Relaxed structures: Li3NbO4

In Li3NbO4, one O atom in 16 (next to 5 Li and 1 Nb) was replaced by P or As. All runs used one cell of 32 atoms, in which the atoms and the lattice relaxed.

Li3NbO4 (I-43m), relaxed in r2SCAN+D3(BJ)-ATM:
{"group": "I-43m", "cell": {"a": 8.361}, "sites": [["Li", "24g", 0.1063, 0.379, 0.379], ["Nb", "8c", 0.1409, 0.1409, 0.1409], ["O", "8c", 0.1139, 0.1139, 0.8861], ["O", "24g", 0.1232, 0.1232, 0.3637]]}

P substituting for O (next to 5 Li and 1 Nb) in Li3NbO4 (I-43m), 1 in 16, spin-polarized, relaxed in HSE06:
32
Lattice="-4.4689 4.223 4.223 4.4551 -4.3151 4.3026 4.4551 4.3026 -4.3151" pbc="T T T"
O 5.277 3.421 -3.301
O 3.316 3.239 -1.342
Li 1.243 2.97 -1.06
O 1.18 5.594 -0.999
Li 3.193 5.288 -0.943
Li 3.759 3.385 0.587
O 7.723 0.929 0.929
Li 1.076 5.072 0.968
P 3.274 1.105 1.105
Li 5.729 1.102 1.102
O 0.752 3.112 1.092
O 3.367 5.237 1.111
Nb 0.878 1.286 1.286
Li -0.729 5.366 2.945
Li 1.243 -1.06 2.97
O 1.278 5.25 3.042
Nb 3.152 5.322 2.973
O 0.752 1.092 3.112
O 3.316 -1.342 3.239
Nb -3.185 3.165 3.165
O -1.342 3.328 3.328
Li 0.752 3.262 3.262
O 3.475 3.298 3.298
O 5.277 -3.301 3.421
Li 3.759 0.587 3.385
Li 1.076 0.968 5.072
O 3.367 1.111 5.237
O 1.278 3.042 5.25
Li 3.193 -0.943 5.288
Nb 3.152 2.973 5.322
Li -0.729 2.945 5.366
O 1.18 -0.999 5.594

P substituting for O (next to 5 Li and 1 Nb) in Li3NbO4 (I-43m), 1 in 16, spin-polarized, relaxed in PBEsol:
32
Lattice="-4.459 4.205 4.205 4.4371 -4.303 4.2821 4.4371 4.2821 -4.303" pbc="T T T"
O 5.271 3.375 -3.3
O 3.323 3.231 -1.312
Li 1.174 3.054 -1.058
Li 3.206 5.279 -0.969
O 1.155 5.526 -1.025
Li 3.656 3.366 0.629
O 7.708 0.922 0.922
Li 1.08 5.088 0.959
P 3.289 1.057 1.057
Li 5.709 1.064 1.064
O 0.791 3.113 1.08
O 3.333 5.224 1.084
Nb 0.931 1.266 1.266
Li -0.753 5.32 2.906
O 1.256 5.229 3.041
Nb 3.139 5.308 2.964
Li 1.174 -1.058 3.054
O 0.791 1.08 3.113
Nb -3.198 3.131 3.131
O 3.323 -1.312 3.231
Li 0.783 3.232 3.232
O -1.331 3.301 3.301
O 3.447 3.25 3.25
O 5.271 -3.3 3.375
Li 3.656 0.629 3.366
Li 1.08 0.959 5.088
O 3.333 1.084 5.224
O 1.256 3.041 5.229
Li 3.206 -0.969 5.279
Li -0.753 2.906 5.32
Nb 3.139 2.964 5.308
O 1.155 -1.025 5.526

P substituting for O (next to 5 Li and 1 Nb) in Li3NbO4 (I-43m), 1 in 16, spin-polarized, relaxed in r2SCAN:
32
Lattice="-4.4729 4.2233 4.2233 4.4543 -4.3137 4.2962 4.4543 4.2962 -4.3137" pbc="T T T"
O 5.29 3.394 -3.305
O 3.33 3.242 -1.322
Li 1.192 3.037 -1.06
Li 3.215 5.294 -0.959
O 1.166 5.558 -1.013
Li 3.707 3.389 0.61
O 7.73 0.93 0.93
Li 1.076 5.094 0.968
P 3.295 1.09 1.09
Li 5.733 1.079 1.079
O 0.777 3.122 1.09
O 3.354 5.245 1.097
Nb 0.918 1.279 1.279
Li -0.746 5.34 2.935
Li 1.192 -1.06 3.037
O 1.264 5.252 3.05
Nb 3.149 5.329 2.974
O 0.777 1.09 3.122
Nb -3.195 3.148 3.148
O 3.33 -1.322 3.242
O -1.332 3.306 3.306
Li 0.777 3.25 3.25
O 3.46 3.28 3.28
O 5.29 -3.305 3.394
Li 3.707 0.61 3.389
Li 1.076 0.968 5.094
O 3.354 1.097 5.245
Li 3.215 -0.959 5.294
Li -0.746 2.935 5.34
O 1.264 3.05 5.252
Nb 3.149 2.974 5.329
O 1.166 -1.013 5.558

P substituting for O (next to 5 Li and 1 Nb) in Li3NbO4 (I-43m), 1 in 16, spin-polarized, relaxed in r2SCAN+D3(BJ)-ATM:
32
Lattice="-4.4526 4.2018 4.2018 4.4304 -4.2913 4.27 4.4304 4.27 -4.2913" pbc="T T T"
O 5.271 3.36 -3.289
O 3.315 3.227 -1.303
Li 1.165 3.069 -1.054
Li 3.203 5.27 -0.961
O 1.153 5.504 -1.017
Li 3.654 3.37 0.619
O 7.694 0.924 0.924
Li 1.067 5.081 0.962
P 3.295 1.073 1.073
Li 5.704 1.055 1.055
O 0.793 3.113 1.084
O 3.327 5.223 1.08
Nb 0.935 1.271 1.271
Li -0.753 5.296 2.916
O 1.248 5.225 3.04
Nb 3.13 5.306 2.957
Li 1.165 -1.054 3.069
O 0.793 1.084 3.113
Nb -3.186 3.119 3.119
O 3.315 -1.303 3.227
Li 0.78 3.231 3.231
O 3.436 3.249 3.249
O -1.321 3.272 3.272
O 5.271 -3.289 3.36
Li 3.654 0.619 3.37
Li 1.067 0.962 5.081
O 3.327 1.08 5.223
O 1.248 3.04 5.225
Li 3.203 -0.961 5.27
Li -0.753 2.916 5.296
Nb 3.13 2.957 5.306
O 1.153 -1.017 5.504

As substituting for O (next to 5 Li and 1 Nb) in Li3NbO4 (I-43m), 1 in 16, spin-polarized, relaxed in HSE06:
32
Lattice="-4.5701 4.2226 4.2226 4.5715 -4.2942 4.299 4.5715 4.299 -4.2942" pbc="T T T"
O 5.325 3.423 -3.272
O 3.314 3.349 -1.295
Li 1.363 2.961 -0.987
Li 3.207 5.362 -0.957
O 1.139 5.592 -0.961
Li 3.878 3.455 0.557
O 7.915 0.985 0.985
Li 1.112 5.094 0.997
O -1.093 5.416 1.027
As 3.296 1.102 1.102
Li 5.858 1.051 1.051
O 0.765 3.13 1.112
Nb 0.784 1.302 1.302
Li -0.592 5.084 2.928
Li 1.363 -0.987 2.961
O 1.382 5.224 3.047
Nb 3.262 5.4 2.983
O 0.765 1.112 3.13
Nb -3.351 3.159 3.159
Li 1.424 3.19 3.19
O 3.314 -1.295 3.349
O -1.513 3.286 3.286
O 3.489 3.34 3.34
O 5.325 -3.272 3.423
Li 3.878 0.557 3.455
Li 1.112 0.997 5.094
Li -0.592 2.928 5.084
O 1.382 3.047 5.224
Li 3.207 -0.957 5.362
O -1.093 1.027 5.416
Nb 3.262 2.983 5.4
O 1.139 -0.961 5.592

As substituting for O (next to 5 Li and 1 Nb) in Li3NbO4 (I-43m), 1 in 16, spin-polarized, relaxed in PBEsol:
32
Lattice="-4.5448 4.2072 4.2072 4.5379 -4.281 4.2768 4.5379 4.2768 -4.281" pbc="T T T"
O 5.309 3.374 -3.274
O 3.332 3.307 -1.268
Li 1.266 3.052 -1.018
Li 3.228 5.34 -0.975
O 1.128 5.521 -0.991
Li 3.782 3.436 0.608
Li 5.823 1.036 1.036
O 7.865 0.967 0.967
Li 1.148 5.099 0.985
O -1.129 5.377 1.011
As 3.301 1.069 1.069
O 0.78 3.131 1.104
Nb 0.842 1.282 1.282
Li -0.624 5.101 2.896
Nb 3.235 5.375 2.975
Li 1.266 -1.018 3.052
O 0.78 1.104 3.131
Nb -3.34 3.129 3.129
O 1.343 5.219 3.053
Li 1.346 3.177 3.177
O 3.332 -1.268 3.307
O -1.484 3.279 3.279
O 3.458 3.287 3.287
O 5.309 -3.274 3.374
Li 3.782 0.608 3.436
Li 1.148 0.985 5.099
Li -0.624 2.896 5.101
O 1.343 3.053 5.219
Li 3.228 -0.975 5.34
O -1.129 1.011 5.377
Nb 3.235 2.975 5.375
O 1.128 -0.991 5.521

As substituting for O (next to 5 Li and 1 Nb) in Li3NbO4 (I-43m), 1 in 16, spin-polarized, relaxed in r2SCAN:
32
Lattice="-4.5594 4.2236 4.2236 4.5552 -4.2915 4.2902 4.5552 4.2902 -4.2915" pbc="T T T"
O 5.326 3.39 -3.277
O 3.328 3.334 -1.275
Li 1.286 3.048 -1.018
Li 3.237 5.357 -0.969
O 1.13 5.55 -0.981
Li 3.81 3.453 0.595
Li 5.848 1.044 1.044
O 7.897 0.978 0.978
Li 1.127 5.112 0.994
O -1.115 5.399 1.027
As 3.314 1.083 1.083
O 0.782 3.14 1.114
Nb 0.837 1.294 1.294
Li -0.615 5.091 2.917
Li 1.286 -1.018 3.048
Nb 3.248 5.4 2.985
O 0.782 1.114 3.14
Nb -3.343 3.142 3.142
O 1.355 5.237 3.061
Li 1.367 3.196 3.196
O 3.328 -1.275 3.334
O -1.487 3.27 3.27
O 3.467 3.316 3.316
O 5.326 -3.277 3.39
Li 3.81 0.595 3.453
Li 1.127 0.994 5.112
Li -0.615 2.917 5.091
O 1.355 3.061 5.237
Li 3.237 -0.969 5.357
O -1.115 1.027 5.399
Nb 3.248 2.985 5.4
O 1.13 -0.981 5.55

As substituting for O (next to 5 Li and 1 Nb) in Li3NbO4 (I-43m), 1 in 16, spin-polarized, relaxed in r2SCAN+D3(BJ)-ATM:
32
Lattice="-4.5318 4.2048 4.2048 4.5239 -4.2684 4.2631 4.5239 4.2631 -4.2684" pbc="T T T"
O 5.302 3.352 -3.264
O 3.317 3.315 -1.254
Li 1.236 3.101 -1.019
Li 3.227 5.329 -0.968
O 1.116 5.495 -0.986
Li 3.743 3.433 0.616
Li 5.813 1.024 1.024
O 7.848 0.969 0.969
Li 1.126 5.102 0.99
O -1.123 5.362 1.029
As 3.313 1.061 1.061
O 0.797 3.131 1.11
Nb 0.86 1.285 1.285
Li -0.618 5.053 2.895
Nb 3.225 5.38 2.971
Li 1.236 -1.019 3.101
O 0.797 1.11 3.131
Nb -3.327 3.114 3.114
O 1.335 5.215 3.055
O -1.469 3.239 3.239
Li 1.349 3.18 3.18
O 3.317 -1.254 3.315
O 3.44 3.284 3.284
O 5.302 -3.264 3.352
Li 3.743 0.616 3.433
Li 1.126 0.99 5.102
Li -0.618 2.895 5.053
O 1.335 3.055 5.215
Li 3.227 -0.968 5.329
O -1.123 1.029 5.362
Nb 3.225 2.971 5.38
O 1.116 -0.986 5.495
